Relaxed structures: Ca2RuSi2

In Ca2RuSi2, one Si atom in 12 (3-fold site) was replaced by Ga or Ge. All runs used one cell of 30 atoms, in which the atoms and the lattice relaxed.

Ca2RuSi2 (C2/m), relaxed in PBEsol:
{"group": "C2/m", "cell": {"a": 10.7, "b": 4.271, "c": 10.236, "beta": 120.64}, "sites": [["Ca", "4i", 0.011, 0, 0.1777], ["Ca", "4i", 0.1881, 0, 0.6036], ["Ru", "4i", 0.226, 0.5, 0.8779], ["Si", "4i", 0.0095, 0.5, 0.625], ["Si", "4i", 0.158, 0.5, 0.0646]]}

Ca2RuSi2 (C2/m), relaxed in HSE06:
{"group": "C2/m", "cell": {"a": 10.882, "b": 4.297, "c": 10.295, "beta": 120.64}, "sites": [["Ca", "4i", 0.0113, 0, 0.1766], ["Ca", "4i", 0.1864, 0, 0.602], ["Ru", "4i", 0.2257, 0.5, 0.8781], ["Si", "4i", 0.0104, 0.5, 0.6253], ["Si", "4i", 0.1679, 0.5, 0.0684]]}

Ca2RuSi2 (C2/m), relaxed in HISS:
{"group": "C2/m", "cell": {"a": 10.864, "b": 4.296, "c": 10.288, "beta": 120.72}, "sites": [["Ca", "4i", 0.0113, 0, 0.1764], ["Ca", "4i", 0.1861, 0, 0.6019], ["Ru", "4i", 0.2257, 0.5, 0.8788], ["Si", "4i", 0.0106, 0.5, 0.625], ["Si", "4i", 0.171, 0.5, 0.07]]}

Ga substituting for Si (3-fold site) in Ca2RuSi2 (C2/m), 1 in 12, relaxed in r2SCAN:
30
Lattice="5.4287 -6.4822 0.0032 -5.4287 -6.4822 -0.0032 5.2459 0 -8.9092" pbc="T T T"
Si 1.288 -8.636 -8.303
Si 6.665 -6.482 -8.308
Si 1.288 -4.328 -8.303
Ru 7.586 -8.639 -7.814
Ru 7.586 -4.325 -7.814
Ru 2.125 -6.482 -7.748
Ca 4.426 -8.664 -7.343
Ca -0.985 -6.482 -7.344
Ca 4.426 -4.3 -7.343
Si 3.173 -10.809 -5.568
Si 3.173 -2.155 -5.568
Si 3.181 -6.482 -5.547
Ca 1.138 -8.641 -5.372
Ca 6.56 -6.482 -5.376
Ca 1.138 -4.324 -5.372
Ca -1.319 -6.482 -3.552
Ca 4.101 -8.634 -3.538
Ca 4.101 -4.331 -3.538
Si 2.069 -10.804 -3.357
Si 2.069 -2.16 -3.357
Si 2.052 -6.482 -3.335
Ca 0.813 -8.667 -1.575
Ca 0.813 -4.297 -1.575
Ca 6.265 -6.482 -1.548
Ru -2.363 -8.715 -1.122
Ru 3.073 -6.482 -1.084
Ru -2.363 -4.249 -1.122
Si 3.978 -8.625 -0.61
Ga -1.345 -6.482 -0.59
Si 3.978 -4.34 -0.61

Ga substituting for Si (3-fold site) in Ca2RuSi2 (C2/m), 1 in 12, relaxed in PBEsol:
30
Lattice="5.3467 -6.4399 -0.0124 -5.3467 -6.4399 0.0124 5.1923 0 -8.8468" pbc="T T T"
Si 6.573 -10.736 -8.269
Si 6.564 -6.44 -8.263
Si 6.573 -2.143 -8.269
Ru 7.493 -8.584 -7.773
Ru 7.493 -4.295 -7.773
Ru 2.102 -6.44 -7.697
Ca 4.374 -8.599 -7.284
Ca -0.948 -6.44 -7.263
Ca 4.374 -4.281 -7.284
Si 3.135 -10.737 -5.535
Si 3.136 -6.44 -5.514
Si 3.135 -2.142 -5.535
Ca 1.118 -8.587 -5.335
Ca 6.459 -6.44 -5.349
Ca 1.118 -4.292 -5.335
Ca 4.066 -8.579 -3.511
Ca -1.275 -6.44 -3.519
Ca 4.066 -4.3 -3.511
Si 2.051 -10.732 -3.33
Si 2.043 -6.44 -3.306
Si 2.051 -2.148 -3.33
Ca 0.809 -8.604 -1.573
Ca 6.177 -6.44 -1.567
Ca 0.809 -4.276 -1.573
Ru -2.325 -8.657 -1.101
Ru 3.047 -6.44 -1.08
Ru -2.325 -4.222 -1.101
Si -1.361 -10.748 -0.577
Ga -1.289 -6.44 -0.572
Si -1.361 -2.132 -0.577

Ga substituting for Si (3-fold site) in Ca2RuSi2 (C2/m), 1 in 12, relaxed in HSE06:
30
Lattice="5.439 -6.4853 0 -5.439 -6.4853 0 5.2612 0 -8.8899" pbc="T T T"
Si 1.336 -8.64 -8.266
Si 6.711 -6.485 -8.282
Si 1.336 -4.331 -8.266
Ru 7.602 -8.642 -7.806
Ru 7.602 -4.329 -7.806
Ru 2.131 -6.485 -7.737
Ca 4.448 -8.674 -7.322
Ca -0.977 -6.485 -7.324
Ca 4.448 -4.296 -7.322
Si 3.163 -10.815 -5.563
Si 3.163 -2.156 -5.563
Si 3.174 -6.485 -5.545
Ca 6.569 -6.485 -5.36
Ca 1.139 -8.643 -5.35
Ca 1.139 -4.327 -5.35
Ca -1.313 -6.485 -3.558
Ca 4.116 -8.634 -3.54
Ca 4.116 -4.337 -3.54
Si 2.096 -10.811 -3.341
Si 2.07 -6.485 -3.32
Si 2.096 -2.16 -3.341
Ca 0.809 -8.675 -1.577
Ca 6.273 -6.485 -1.55
Ca 0.809 -4.296 -1.577
Ru -2.367 -8.724 -1.108
Ru 3.078 -6.485 -1.075
Ru -2.367 -4.246 -1.108
Si 3.945 -8.627 -0.628
Ga -1.37 -6.485 -0.596
Si 3.945 -4.343 -0.628

Ge substituting for Si (3-fold site) in Ca2RuSi2 (C2/m), 1 in 12, relaxed in r2SCAN:
30
Lattice="5.4401 -6.4642 0.003 -5.4401 -6.4642 -0.003 5.2571 0 -8.8847" pbc="T T T"
Si 6.698 -10.78 -8.287
Si 6.696 -6.464 -8.285
Si 6.698 -2.148 -8.287
Ru 7.595 -8.62 -7.791
Ru 2.157 -6.464 -7.78
Ru 7.595 -4.308 -7.791
Ca 4.44 -8.634 -7.315
Ca -1 -6.464 -7.322
Ca 4.44 -4.295 -7.315
Si 3.179 -10.778 -5.547
Si 3.192 -6.464 -5.547
Si 3.179 -2.15 -5.547
Ca 1.142 -8.612 -5.361
Ca 6.574 -6.464 -5.353
Ca 1.142 -4.316 -5.361
Ca 4.109 -8.616 -3.527
Ca -1.329 -6.464 -3.535
Ca 4.109 -4.312 -3.527
Si 2.065 -10.772 -3.338
Si 2.061 -6.464 -3.337
Si 2.065 -2.156 -3.338
Ca 0.819 -8.628 -1.571
Ca 6.257 -6.464 -1.555
Ca 0.819 -4.3 -1.571
Ru -2.359 -8.657 -1.1
Ru 3.091 -6.464 -1.088
Ru -2.359 -4.271 -1.1
Si -1.448 -10.782 -0.6
Ge -1.325 -6.464 -0.593
Si -1.448 -2.146 -0.6

Ge substituting for Si (3-fold site) in Ca2RuSi2 (C2/m), 1 in 12, relaxed in PBEsol:
30
Lattice="5.3607 -6.4234 -0.0112 -5.3607 -6.4234 0.0112 5.2036 0 -8.8192" pbc="T T T"
Si 6.561 -10.709 -8.252
Si 6.561 -2.137 -8.252
Si 6.59 -6.423 -8.237
Ru 7.503 -8.568 -7.747
Ru 2.132 -6.423 -7.723
Ru 7.503 -4.279 -7.747
Ca 4.392 -8.573 -7.25
Ca 4.392 -4.273 -7.25
Ca -0.966 -6.423 -7.239
Si 3.142 -10.709 -5.513
Si 3.147 -6.423 -5.513
Si 3.142 -2.138 -5.513
Ca 1.123 -8.56 -5.321
Ca 6.478 -6.423 -5.322
Ca 1.123 -4.286 -5.321
Ca 4.074 -8.563 -3.501
Ca -1.286 -6.423 -3.502
Ca 4.074 -4.283 -3.501
Si 2.049 -10.704 -3.309
Si 2.05 -6.423 -3.305
Si 2.049 -2.143 -3.309
Ca 0.815 -8.57 -1.569
Ca 6.169 -6.423 -1.573
Ca 0.815 -4.277 -1.569
Ru -2.319 -8.601 -1.078
Ru 3.062 -6.423 -1.083
Ru -2.319 -4.246 -1.078
Si -1.364 -10.712 -0.568
Ge -1.274 -6.423 -0.574
Si -1.364 -2.135 -0.568

Ge substituting for Si (3-fold site) in Ca2RuSi2 (C2/m), 1 in 12, relaxed in HSE06:
30
Lattice="5.4462 -6.4638 0.0002 -5.4462 -6.4638 -0.0002 5.2676 0 -8.863" pbc="T T T"
Si 1.301 -8.61 -8.252
Si 6.727 -6.464 -8.262
Si 1.301 -4.317 -8.252
Ru 7.604 -8.62 -7.782
Ru 2.165 -6.464 -7.767
Ru 7.604 -4.308 -7.782
Ca 4.459 -8.638 -7.291
Ca -0.994 -6.464 -7.3
Ca 4.459 -4.289 -7.291
Si 3.164 -10.779 -5.542
Si 3.188 -6.464 -5.542
Si 3.164 -2.149 -5.542
Ca 1.141 -8.607 -5.338
Ca 6.576 -6.464 -5.337
Ca 1.141 -4.321 -5.338
Ca 4.122 -8.612 -3.528
Ca -1.324 -6.464 -3.534
Ca 4.122 -4.315 -3.528
Si 2.088 -10.772 -3.322
Si 2.077 -6.464 -3.321
Si 2.088 -2.156 -3.322
Ca 0.813 -8.631 -1.572
Ca 6.262 -6.464 -1.556
Ca 0.813 -4.296 -1.572
Ru -2.357 -8.657 -1.087
Ru 3.092 -6.464 -1.079
Ru -2.357 -4.27 -1.087
Si 3.958 -8.608 -0.613
Ge -1.343 -6.464 -0.593
Si 3.958 -4.319 -0.613

Ge substituting for Si (3-fold site) in Ca2RuSi2 (C2/m), 1 in 12, relaxed in HISS:
30
Lattice="5.4378 -6.4623 -0.0022 -5.4378 -6.4623 0.0022 5.2634 0 -8.8487" pbc="T T T"
Si 1.336 -8.607 -8.218
Si 6.727 -6.462 -8.247
Si 1.336 -4.317 -8.218
Ru 7.595 -8.615 -7.776
Ru 2.173 -6.462 -7.759
Ru 7.595 -4.31 -7.776
Ca 4.457 -8.638 -7.28
Ca -0.993 -6.462 -7.29
Ca 4.457 -4.286 -7.28
Si 3.157 -10.777 -5.531
Si 3.189 -6.462 -5.531
Si 3.157 -2.148 -5.531
Ca 1.144 -8.601 -5.324
Ca 6.572 -6.462 -5.33
Ca 1.144 -4.324 -5.324
Ca 4.115 -8.608 -3.528
Ca -1.324 -6.462 -3.525
Ca 4.115 -4.316 -3.528
Si 2.091 -10.768 -3.319
Si 2.076 -6.462 -3.319
Si 2.091 -2.156 -3.319
Ca 0.811 -8.631 -1.568
Ca 6.256 -6.462 -1.551
Ca 0.811 -4.294 -1.568
Ru -2.353 -8.652 -1.077
Ru 3.081 -6.462 -1.073
Ru -2.353 -4.273 -1.077
Si 3.917 -8.607 -0.634
Ge -1.345 -6.462 -0.594
Si 3.917 -4.318 -0.634
